Relaxed structures: W4S7Se

A uniaxial stress strained W4S7Se along [11-20]. Positive strain is tensile. The atoms and the rest of the lattice relaxed, so that the only stress is the imposed one.

W4S7Se (P3m1), relaxed in rev-vdW-DF2 (VASP):
{"group": "P3m1", "cell": {"a": 3.186, "c": 24.972}, "sites": [["S", "1a", 0, 0, 0.0627], ["S", "1a", 0, 0, 0.1886], ["S", "1a", 0, 0, 0.5581], ["S", "1c", "2/3", "1/3", 0.3105], ["S", "1c", "2/3", "1/3", 0.4364], ["S", "1c", "2/3", "1/3", 0.815], ["S", "1c", "2/3", "1/3", 0.9409], ["Se", "1a", 0, 0, 0.6903], ["W", "1a", 0, 0, 0.3734], ["W", "1a", 0, 0, 0.8779], ["W", "1c", "2/3", "1/3", 0.1257], ["W", "1c", "2/3", "1/3", 0.6206]]}

W4S7Se (P3m1), -1% uniaxial strain along [11-20], relaxed in rev-vdW-DF2 (VASP):
{"group": "Cm", "cell": {"a": 5.529, "b": 3.154, "c": 25.012, "beta": 90.0}, "sites": [["S", "2a", 0.0008, 0, 0.0626], ["S", "2a", 0.0009, 0, 0.1887], ["S", "2a", 0.0009, 0, 0.558], ["S", "2a", 0.3325, 0, 0.8149], ["S", "2a", 0.3325, 0, 0.941], ["S", "2a", 0.3325, 0, 0.3104], ["S", "2a", 0.3325, 0, 0.4365], ["Se", "2a", 0.0008, 0, 0.6904], ["W", "2a", 0.3334, 0, 0.6206], ["W", "2a", 0.3335, 0, 0.1257], ["W", "2a", 0.4998, 0.5, 0.8779], ["W", "2a", 0.4999, 0.5, 0.3734]]}

W4S7Se (P3m1), -2% uniaxial strain along [11-20], relaxed in rev-vdW-DF2 (VASP):
{"group": "Cm", "cell": {"a": 5.54, "b": 3.122, "c": 25.054, "beta": 90.0}, "sites": [["S", "2a", 0.0017, 0, 0.0626], ["S", "2a", 0.0017, 0, 0.1888], ["S", "2a", 0.0018, 0, 0.5579], ["S", "2a", 0.3316, 0, 0.8148], ["S", "2a", 0.3316, 0, 0.9411], ["S", "2a", 0.3317, 0, 0.3103], ["S", "2a", 0.3317, 0, 0.4365], ["Se", "2a", 0.0016, 0, 0.6905], ["W", "2a", 0.3335, 0, 0.6206], ["W", "2a", 0.3336, 0, 0.1257], ["W", "2a", 0.4997, 0.5, 0.8779], ["W", "2a", 0.4998, 0.5, 0.3734]]}

W4S7Se (P3m1), -3% uniaxial strain along [11-20], relaxed in rev-vdW-DF2 (VASP):
{"group": "Cm", "cell": {"a": 5.551, "b": 3.09, "c": 25.091, "beta": 90.01}, "sites": [["S", "2a", 0.0029, 0, 0.5578], ["S", "2a", 0.0031, 0, 0.0625], ["S", "2a", 0.0031, 0, 0.1889], ["S", "2a", 0.3303, 0, 0.8147], ["S", "2a", 0.3303, 0, 0.9412], ["S", "2a", 0.3305, 0, 0.3102], ["S", "2a", 0.3306, 0, 0.4366], ["Se", "2a", 0.0027, 0, 0.6905], ["W", "2a", 0.3338, 0, 0.6206], ["W", "2a", 0.3343, 0, 0.1257], ["W", "2a", 0.4991, 0.5, 0.8779], ["W", "2a", 0.4993, 0.5, 0.3734]]}

W4S7Se (P3m1), -3% uniaxial strain along [11-20], other dimensions held, relaxed in rev-vdW-DF2 (VASP):
{"group": "Cm", "cell": {"a": 5.518, "b": 3.09, "c": 25.006, "beta": 90.0}, "sites": [["S", "2a", 0.0026, 0, 0.4425], ["S", "2a", 0.0027, 0, 0.8108], ["S", "2a", 0.0027, 0, 0.9379], ["S", "2a", 0.3307, 0, 0.1856], ["S", "2a", 0.3307, 0, 0.0585], ["S", "2a", 0.3309, 0, 0.6901], ["S", "2a", 0.3309, 0, 0.5631], ["Se", "2a", 0.0023, 0, 0.3091], ["W", "2a", 0.3338, 0, 0.3794], ["W", "2a", 0.3342, 0, 0.8744], ["W", "2a", 0.4991, 0.5, 0.1221], ["W", "2a", 0.4994, 0.5, 0.6266]]}
